Relaxed structures: Bi2Se2Te

In a sheet of Bi2Se2Te, one Se atom in 14 (6-fold site) was replaced by P, S or I. All runs used one cell of 35 atoms, in which the atoms and the in-plane lattice relaxed.

A sheet of Bi2Se2Te, relaxed in r2SCAN (our DFT code):
35
Lattice="2.1191 11.011 0 -10.5954 -3.6703 0 0 0 20.2033" pbc="T T F"
Se -6.357 -1.223 6.553
Se -8.476 2.447 6.553
Se -4.238 2.447 6.553
Se 0 2.447 6.553
Se -6.357 6.117 6.553
Se -2.119 6.117 6.553
Se 0 9.788 6.553
Bi -8.476 0 8.049
Bi -4.238 0 8.049
Bi 0 0 8.049
Bi -6.357 3.67 8.049
Bi -2.119 3.67 8.049
Bi -4.238 7.341 8.049
Bi 0 7.341 8.049
Se -8.476 -2.447 9.967
Se -6.357 1.223 9.967
Se -2.119 1.223 9.967
Se -8.476 4.894 9.967
Se -4.238 4.894 9.967
Se 0 4.894 9.967
Se -2.119 8.564 9.967
Bi -6.357 -1.223 11.867
Bi -8.476 2.447 11.867
Bi -4.238 2.447 11.867
Bi 0 2.447 11.867
Bi -6.357 6.117 11.867
Bi -2.119 6.117 11.867
Bi 0 9.788 11.867
Te -8.476 0 13.657
Te -4.238 0 13.657
Te 0 0 13.657
Te -6.357 3.67 13.657
Te -2.119 3.67 13.657
Te -4.238 7.341 13.657
Te 0 7.341 13.657

A sheet of Bi2Se2Te, relaxed in PBEsol (our DFT code):
35
Lattice="2.0944 10.8829 0 -10.4721 -3.6276 0 0 0 20.2033" pbc="T T F"
Se -6.283 -1.209 6.564
Se -8.378 2.418 6.564
Se -4.189 2.418 6.564
Se 0 2.418 6.564
Se -6.283 6.046 6.564
Se -2.094 6.046 6.564
Se 0 9.674 6.564
Bi -8.378 0 8.075
Bi -4.189 0 8.075
Bi 0 0 8.075
Bi -6.283 3.628 8.075
Bi -2.094 3.628 8.075
Bi -4.189 7.255 8.075
Bi 0 7.255 8.075
Se -8.378 -2.418 9.971
Se -6.283 1.209 9.971
Se -2.094 1.209 9.971
Se -8.378 4.837 9.971
Se -4.189 4.837 9.971
Se 0 4.837 9.971
Se -2.094 8.464 9.971
Bi -6.283 -1.209 11.841
Bi -8.378 2.418 11.841
Bi -4.189 2.418 11.841
Bi 0 2.418 11.841
Bi -6.283 6.046 11.841
Bi -2.094 6.046 11.841
Bi 0 9.674 11.841
Te -8.378 0 13.644
Te -4.189 0 13.644
Te 0 0 13.644
Te -6.283 3.628 13.644
Te -2.094 3.628 13.644
Te -4.189 7.255 13.644
Te 0 7.255 13.644

A sheet of Bi2Se2Te, relaxed in r2SCAN+rVV10 (our DFT code):
35
Lattice="2.1045 10.9355 0 -10.5227 -3.6452 0 0 0 20.2033" pbc="T T F"
Se -6.314 -1.215 6.549
Se -8.418 2.43 6.549
Se -4.209 2.43 6.549
Se 0 2.43 6.549
Se -6.314 6.075 6.549
Se -2.105 6.075 6.549
Se 0 9.72 6.549
Bi -8.418 0 8.055
Bi -4.209 0 8.055
Bi 0 0 8.055
Bi -6.314 3.645 8.055
Bi -2.105 3.645 8.055
Bi -4.209 7.29 8.055
Bi 0 7.29 8.055
Se -8.418 -2.43 9.968
Se -6.314 1.215 9.968
Se -2.105 1.215 9.968
Se -8.418 4.86 9.968
Se -4.209 4.86 9.968
Se 0 4.86 9.968
Se -2.105 8.505 9.968
Bi -6.314 -1.215 11.862
Bi -8.418 2.43 11.862
Bi -4.209 2.43 11.862
Bi 0 2.43 11.862
Bi -6.314 6.075 11.862
Bi -2.105 6.075 11.862
Bi 0 9.72 11.862
Te -8.418 0 13.66
Te -4.209 0 13.66
Te 0 0 13.66
Te -6.314 3.645 13.66
Te -2.105 3.645 13.66
Te -4.209 7.29 13.66
Te 0 7.29 13.66

A sheet of Bi2Se2Te, relaxed in N12-SX (VASP):
35
Lattice="2.106 10.9433 0 -10.5302 -3.6478 0 0 0 20.2033" pbc="T T F"
Se -6.318 -1.216 6.556
Se -8.424 2.432 6.556
Se -4.212 2.432 6.556
Se 0 2.432 6.556
Se -6.318 6.08 6.556
Se -2.106 6.08 6.556
Se 0 9.727 6.556
Bi -8.424 0 8.049
Bi -4.212 0 8.049
Bi 0 0 8.049
Bi -6.318 3.648 8.049
Bi -2.106 3.648 8.049
Bi -4.212 7.296 8.049
Bi 0 7.296 8.049
Se -8.424 -2.432 9.965
Se -6.318 1.216 9.965
Se -2.106 1.216 9.965
Se -8.424 4.864 9.965
Se -4.212 4.864 9.965
Se 0 4.864 9.965
Se -2.106 8.511 9.965
Bi -6.318 -1.216 11.865
Bi -8.424 2.432 11.865
Bi -4.212 2.432 11.865
Bi 0 2.432 11.865
Bi -6.318 6.08 11.865
Bi -2.106 6.08 11.865
Bi 0 9.727 11.865
Te -8.424 0 13.659
Te -4.212 0 13.659
Te 0 0 13.659
Te -6.318 3.648 13.659
Te -2.106 3.648 13.659
Te -4.212 7.296 13.659
Te 0 7.296 13.659

P substituting for Se (6-fold site) in a sheet of Bi2Se2Te, 1 in 14, spin-polarized, relaxed in r2SCAN (our DFT code):
35
Lattice="2.1133 10.9812 0 -10.5667 -3.6604 0 0 0 20.2033" pbc="T T F"
Se -4.227 2.44 6.539
Se -6.357 -1.221 6.566
Se -8.46 2.414 6.576
Se 0.009 2.426 6.566
Se -6.332 6.116 6.566
Se -2.133 6.119 6.576
Se 0.026 9.769 6.576
Bi -4.21 0 8.047
Bi -6.348 3.646 8.047
Bi -2.122 3.674 8.047
Bi 0 7.321 8.034
Bi -10.498 -3.626 8.12
Bi -8.458 -0.077 8.12
Bi -4.291 7.363 8.12
P -8.453 -2.44 10.011
Se -6.343 1.227 9.962
Se -2.118 1.214 9.962
Se -8.443 4.879 9.97
Se -4.22 4.88 9.962
Se -0.007 4.872 9.97
Se -2.117 8.551 9.97
Bi -6.412 -1.262 11.764
Bi 0.072 2.398 11.764
Bi -6.34 6.184 11.764
Bi -8.444 2.446 11.882
Bi -4.227 2.44 11.92
Bi -2.113 6.09 11.882
Bi -0.01 9.766 11.882
Te -8.462 -0.021 13.634
Te -4.242 -0.017 13.639
Te -6.348 3.682 13.639
Te -2.091 3.656 13.639
Te -8.431 7.324 13.634
Te -4.24 7.339 13.634
Te 0 7.321 13.674

P substituting for Se (6-fold site) in a sheet of Bi2Se2Te, 1 in 14, spin-polarized, relaxed in PBEsol (our DFT code):
35
Lattice="2.0881 10.8498 0 -10.4403 -3.6166 0 0 0 20.2033" pbc="T T F"
Se -4.176 2.411 6.548
Se -6.281 -1.205 6.574
Se -8.355 2.379 6.588
Se 0.008 2.397 6.574
Se -6.256 6.042 6.574
Se -2.115 6.046 6.588
Se 0.029 9.658 6.588
Bi -10.37 -3.582 8.148
Bi -8.357 -0.078 8.148
Bi -4.162 -0.001 8.069
Bi -6.273 3.605 8.069
Bi -2.094 3.63 8.069
Bi 0 7.233 8.057
Bi -4.241 7.277 8.148
P -8.352 -2.411 9.998
Se -6.263 1.213 9.969
Se -2.095 1.203 9.969
Se -8.35 4.817 9.974
Se -4.171 4.818 9.969
Se -0.006 4.823 9.974
Se -2.085 8.443 9.974
Bi -6.336 -1.246 11.746
Bi 0.071 2.369 11.746
Bi -6.264 6.11 11.746
Bi -8.345 2.415 11.855
Bi -4.176 2.411 11.887
Bi -2.088 6.02 11.855
Bi -0.007 9.648 11.855
Te -8.358 -0.022 13.627
Te -4.203 -0.025 13.62
Te -2.053 3.605 13.62
Te -6.272 3.652 13.62
Te -8.33 7.239 13.627
Te -4.192 7.25 13.627
Te 0 7.233 13.659

P substituting for Se (6-fold site) in a sheet of Bi2Se2Te, 1 in 14, spin-polarized, relaxed in r2SCAN+rVV10 (our DFT code):
35
Lattice="2.0998 10.9107 0 -10.4989 -3.6369 0 0 0 20.2033" pbc="T T F"
Se -4.2 2.425 6.539
Se -6.316 -1.213 6.565
Se -8.404 2.394 6.574
Se 0.008 2.411 6.565
Se -6.292 6.076 6.565
Se -2.124 6.082 6.574
Se 0.029 9.709 6.574
Bi 0 7.274 8.043
Bi -10.433 -3.603 8.126
Bi -8.403 -0.074 8.126
Bi -4.182 -0.001 8.054
Bi -6.309 3.622 8.054
Bi -2.108 3.653 8.054
Bi -4.262 7.314 8.126
P -8.399 -2.425 10.007
Se -6.299 1.217 9.964
Se -2.104 1.21 9.964
Se -8.394 4.845 9.969
Se -4.195 4.847 9.964
Se -0.006 4.847 9.969
Se -2.099 8.493 9.969
Bi -6.368 -1.252 11.765
Bi 0.069 2.385 11.765
Bi -6.3 6.141 11.765
Bi -8.391 2.432 11.873
Bi -4.2 2.425 11.901
Bi -2.097 6.051 11.873
Bi -0.01 9.701 11.873
Te -10.482 -3.631 13.636
Te -8.402 -0.018 13.636
Te -4.218 -0.017 13.638
Te -2.076 3.629 13.638
Te -6.305 3.661 13.638
Te -4.213 7.286 13.636
Te 0 7.274 13.675

S substituting for Se (6-fold site) in a sheet of Bi2Se2Te, 1 in 14, relaxed in r2SCAN (our DFT code):
35
Lattice="2.1158 10.9939 0 -10.5788 -3.6646 0 0 0 20.2033" pbc="T T F"
Se -4.232 2.443 6.546
Se -6.352 -1.227 6.566
Se -8.468 2.399 6.572
Se 0.007 2.442 6.566
Se -6.349 6.115 6.566
Se -2.152 6.134 6.572
Se 0.041 9.79 6.572
Bi -4.221 0.001 8.047
Bi -6.351 3.655 8.047
Bi -2.122 3.673 8.047
Bi -10.552 -3.649 8.089
Bi -8.463 -0.031 8.089
Bi -4.258 7.345 8.089
Bi 0 7.329 8.052
S -8.463 -2.443 9.969
Se -6.341 1.223 9.968
Se -2.12 1.226 9.968
Se -8.466 4.881 9.967
Se -4.233 4.88 9.968
Se -0.003 4.891 9.967
Se -2.11 8.551 9.967
Bi -6.376 -1.24 11.824
Bi 0.031 2.428 11.824
Bi -6.349 6.142 11.824
Bi -8.459 2.45 11.873
Bi -4.232 2.443 11.865
Bi -2.112 6.101 11.873
Bi -0.008 9.773 11.873
Te -10.574 -3.657 13.646
Te -8.459 -0.008 13.646
Te -4.271 -0.018 13.635
Te -2.081 3.64 13.635
Te -6.343 3.707 13.635
Te -4.24 7.33 13.646
Te 0 7.329 13.666

S substituting for Se (6-fold site) in a sheet of Bi2Se2Te, 1 in 14, relaxed in PBEsol (our DFT code):
35
Lattice="2.0911 10.8656 0 -10.4555 -3.6219 0 0 0 20.2033" pbc="T T F"
Se -6.279 -1.212 6.576
Se -8.368 2.367 6.584
Se -4.182 2.415 6.556
Se 0.007 2.412 6.576
Se -6.275 6.044 6.576
Se -2.131 6.064 6.584
Se 0.044 9.679 6.584
Bi -10.426 -3.605 8.117
Bi -8.364 -0.034 8.117
Bi -4.173 0.001 8.072
Bi -6.277 3.614 8.072
Bi -2.096 3.629 8.072
Bi 0 7.244 8.073
Bi -4.212 7.26 8.117
S -8.364 -2.415 9.969
Se -6.266 1.21 9.972
Se -2.097 1.212 9.972
Se -8.369 4.823 9.972
Se -4.183 4.822 9.972
Se -0.003 4.836 9.972
Se -2.083 8.45 9.972
Bi -6.304 -1.228 11.793
Bi -8.36 2.42 11.849
Bi -4.182 2.415 11.846
Bi 0.033 2.398 11.793
Bi -2.089 6.03 11.849
Bi -6.276 6.074 11.793
Bi -0.006 9.659 11.849
Te -10.448 -3.613 13.632
Te -8.361 -0.011 13.632
Te -4.228 -0.023 13.62
Te -2.049 3.594 13.62
Te -6.27 3.673 13.62
Te -4.194 7.246 13.632
Te 0 7.244 13.653

S substituting for Se (6-fold site) in a sheet of Bi2Se2Te, 1 in 14, relaxed in r2SCAN+rVV10 (our DFT code):
35
Lattice="2.1014 10.9191 0 -10.5069 -3.6397 0 0 0 20.2033" pbc="T T F"
Se -4.203 2.426 6.541
Se -6.309 -1.218 6.561
Se -8.41 2.382 6.568
Se 0.006 2.425 6.561
Se -6.306 6.073 6.561
Se -2.137 6.092 6.568
Se 0.04 9.724 6.568
Bi -10.479 -3.624 8.095
Bi -8.406 -0.032 8.095
Bi -4.194 0.001 8.052
Bi -6.308 3.631 8.052
Bi -2.107 3.647 8.052
Bi -4.23 7.295 8.095
Bi 0 7.279 8.056
S -8.406 -2.426 9.967
Se -6.299 1.214 9.969
Se -2.105 1.217 9.969
Se -8.408 4.848 9.968
Se -4.205 4.847 9.969
Se -0.003 4.858 9.968
Se -2.096 8.493 9.968
Bi -6.333 -1.232 11.819
Bi 0.031 2.411 11.819
Bi -6.306 6.1 11.819
Bi -8.402 2.432 11.869
Bi -4.203 2.426 11.861
Bi -2.098 6.06 11.869
Bi -0.007 9.706 11.869
Te -10.502 -3.633 13.649
Te -8.402 -0.008 13.649
Te -4.242 -0.018 13.637
Te -2.066 3.614 13.637
Te -6.3 3.683 13.637
Te -4.211 7.28 13.649
Te 0 7.279 13.669

S substituting for Se (6-fold site) in a sheet of Bi2Se2Te, 1 in 14, relaxed in N12-SX (VASP):
35
Lattice="2.1027 10.9259 0 -10.5135 -3.642 0 0 0 20.2033" pbc="T T F"
Se -4.205 2.428 6.548
Se -6.312 -1.219 6.567
Se -8.415 2.382 6.575
Se 0.006 2.427 6.567
Se -6.311 6.076 6.567
Se -2.14 6.096 6.575
Se 0.042 9.731 6.575
Bi -4.195 0.002 8.047
Bi -6.312 3.632 8.047
Bi -2.109 3.651 8.047
Bi -10.486 -3.627 8.087
Bi -8.412 -0.031 8.087
Bi -4.232 7.3 8.087
Bi 0 7.284 8.052
S -8.411 -2.428 9.964
Se -6.3 1.217 9.967
Se -2.109 1.219 9.967
Se -8.415 4.849 9.965
Se -4.207 4.848 9.967
Se -0.004 4.863 9.965
Se -2.094 8.498 9.965
Bi -6.339 -1.235 11.819
Bi 0.033 2.412 11.819
Bi -6.311 6.107 11.819
Bi -8.406 2.435 11.874
Bi -4.205 2.428 11.864
Bi -2.099 6.062 11.874
Bi -0.009 9.713 11.874
Te -10.507 -3.633 13.648
Te -8.406 -0.01 13.648
Te -4.25 -0.022 13.636
Te -2.062 3.614 13.636
Te -6.304 3.691 13.636
Te -4.216 7.285 13.648
Te 0 7.284 13.67

S substituting for Se (6-fold site) in a sheet of Bi2Se2Te, 1 in 14, relaxed in HSE06 (VASP):
35
Lattice="2.1029 10.9272 0 -10.5147 -3.6424 0 0 0 20.2033" pbc="T T F"
Se -6.313 -1.219 6.576
Se -8.416 2.384 6.583
Se -4.206 2.428 6.557
Se 0.007 2.427 6.576
Se -6.311 6.077 6.576
Se -2.139 6.096 6.583
Se 0.04 9.731 6.583
Bi -10.487 -3.627 8.094
Bi -8.412 -0.031 8.094
Bi -4.196 0.001 8.054
Bi -6.313 3.633 8.054
Bi -2.109 3.651 8.054
Bi -4.233 7.301 8.094
Bi 0 7.285 8.059
S -8.412 -2.428 9.968
Se -6.302 1.216 9.97
Se -2.108 1.219 9.97
Se -4.207 4.85 9.97
Se -8.415 4.851 9.968
Se -0.004 4.862 9.968
Se -2.096 8.499 9.968
Bi -6.338 -1.233 11.817
Bi 0.031 2.413 11.817
Bi -6.311 6.106 11.817
Bi -8.407 2.435 11.868
Bi -4.206 2.428 11.859
Bi -2.099 6.064 11.868
Bi -0.008 9.714 11.868
Te -10.509 -3.635 13.634
Te -8.408 -0.009 13.634
Te -4.246 -0.019 13.622
Te -2.066 3.617 13.622
Te -6.305 3.687 13.622
Te -4.215 7.286 13.634
Te 0 7.285 13.654

I substituting for Se (6-fold site) in a sheet of Bi2Se2Te, 1 in 14, relaxed in r2SCAN (our DFT code):
35
Lattice="2.1422 11.1312 0 -10.711 -3.7104 0 0 0 20.2033" pbc="T T F"
Se -8.568 2.554 6.533
Se -2.072 6.143 6.533
Se -0.07 9.854 6.533
Se -6.399 -1.205 6.558
Se -4.284 2.474 6.612
Se -0.041 2.481 6.558
Se -6.412 6.144 6.558
Bi -8.586 0.148 7.892
Bi -4.147 7.361 7.892
Bi 2.022 11.042 7.892
Bi -4.331 0.015 8.087
Bi -6.39 3.743 8.087
Bi -2.132 3.662 8.087
Bi 0 7.421 8.117
I -8.569 -2.474 9.966
Se -6.425 1.218 9.969
Se -2.127 1.248 9.969
Se -8.578 4.95 9.965
Se -4.302 4.955 9.969
Se 0.007 4.953 9.965
Se -2.14 8.648 9.965
Bi -8.588 2.463 11.815
Bi -4.284 2.474 11.775
Bi -2.141 6.206 11.815
Bi 0.019 9.883 11.815
Bi -6.32 -1.165 12.043
Bi -0.115 2.53 12.043
Bi -6.418 6.056 12.043
Te 0 7.421 13.582
Te -8.565 0.034 13.67
Te -4.185 0.048 13.671
Te -6.434 3.601 13.671
Te -2.234 3.772 13.671
Te -4.257 7.401 13.67
Te 2.111 11.117 13.67

I substituting for Se (6-fold site) in a sheet of Bi2Se2Te, 1 in 14, relaxed in PBEsol (our DFT code):
35
Lattice="2.1151 10.9905 0 -10.5756 -3.6635 0 0 0 20.2033" pbc="T T F"
Se -8.462 2.537 6.545
Se -2.032 6.06 6.545
Se -0.081 9.72 6.545
Se -6.321 -1.197 6.57
Se -4.23 2.442 6.619
Se -0.033 2.451 6.57
Se -6.336 6.073 6.57
Bi -8.471 0.139 7.926
Bi -4.105 7.267 7.926
Bi 2 10.912 7.926
Bi -4.262 0.012 8.112
Bi -2.11 3.629 8.112
Bi -6.319 3.685 8.112
Bi 0 7.327 8.142
I -8.46 -2.442 9.969
Se -6.356 1.196 9.967
Se -2.088 1.224 9.967
Se -8.454 4.899 9.968
Se -4.246 4.906 9.967
Se 0.009 4.871 9.968
Se -2.131 8.547 9.968
Bi -8.48 2.431 11.792
Bi -4.23 2.442 11.753
Bi -2.115 6.129 11.792
Bi 0.02 9.758 11.792
Bi -6.233 -1.149 12.013
Bi -0.118 2.503 12.013
Bi -6.339 5.973 12.013
Te 0 7.327 13.575
Te -8.459 0.04 13.651
Te -4.119 0.063 13.656
Te -6.347 3.536 13.656
Te -2.225 3.728 13.656
Te -4.196 7.305 13.651
Te 2.079 10.972 13.651

I substituting for Se (6-fold site) in a sheet of Bi2Se2Te, 1 in 14, relaxed in r2SCAN+rVV10 (our DFT code):
35
Lattice="2.1265 11.0494 0 -10.6323 -3.6831 0 0 0 20.2033" pbc="T T F"
Se -8.505 2.544 6.529
Se -2.05 6.094 6.529
Se -0.076 9.778 6.529
Se -6.354 -1.198 6.551
Se -4.253 2.455 6.608
Se -0.039 2.463 6.551
Se -6.366 6.101 6.551
Bi -8.519 0.144 7.897
Bi -4.121 7.306 7.897
Bi 2.008 10.966 7.897
Bi -4.294 0.013 8.094
Bi -2.118 3.641 8.094
Bi -6.347 3.712 8.094
Bi 0 7.366 8.123
I -8.506 -2.455 9.963
Se -6.383 1.207 9.967
Se -2.106 1.235 9.967
Se -8.508 4.918 9.967
Se -4.269 4.925 9.967
Se 0.008 4.909 9.967
Se -2.132 8.588 9.967
Bi -8.525 2.445 11.811
Bi -4.253 2.455 11.772
Bi -2.126 6.161 11.811
Bi 0.019 9.81 11.811
Bi -6.273 -1.158 12.038
Bi -0.114 2.513 12.038
Bi -6.372 6.011 12.038
Te 0 7.366 13.588
Te -8.504 0.035 13.674
Te -4.152 0.051 13.674
Te -6.385 3.57 13.674
Te -2.221 3.744 13.674
Te -4.223 7.347 13.674
Te 2.095 11.034 13.674

I substituting for Se (6-fold site) in a sheet of Bi2Se2Te, 1 in 14, relaxed in HSE06 (VASP):
35
Lattice="2.1291 11.0632 0 -10.6456 -3.6877 0 0 0 20.2033" pbc="T T F"
Se -8.517 2.536 6.545
Se -2.062 6.108 6.545
Se -0.067 9.795 6.545
Se -6.361 -1.199 6.569
Se -4.258 2.458 6.624
Se -0.04 2.466 6.569
Se -6.374 6.108 6.569
Bi -8.533 0.143 7.901
Bi -4.126 7.318 7.901
Bi 2.013 10.978 7.901
Bi -4.301 0.014 8.094
Bi -2.12 3.643 8.094
Bi -6.353 3.718 8.094
Bi 0 7.375 8.124
I -8.516 -2.458 9.969
Se -6.386 1.209 9.968
Se -2.112 1.241 9.968
Se -8.525 4.921 9.965
Se -4.277 4.926 9.968
Se 0.008 4.922 9.965
Se -2.128 8.595 9.965
Bi -8.535 2.45 11.808
Bi -4.258 2.458 11.764
Bi -2.127 6.167 11.808
Bi 0.017 9.822 11.808
Bi -6.283 -1.16 12.039
Bi -0.112 2.514 12.039
Bi -6.38 6.021 12.039
Te 0 7.375 13.568
Te -8.512 0.038 13.658
Te -4.158 0.052 13.656
Te -6.392 3.575 13.656
Te -2.224 3.749 13.656
Te -4.228 7.353 13.658
Te 2.094 11.048 13.658
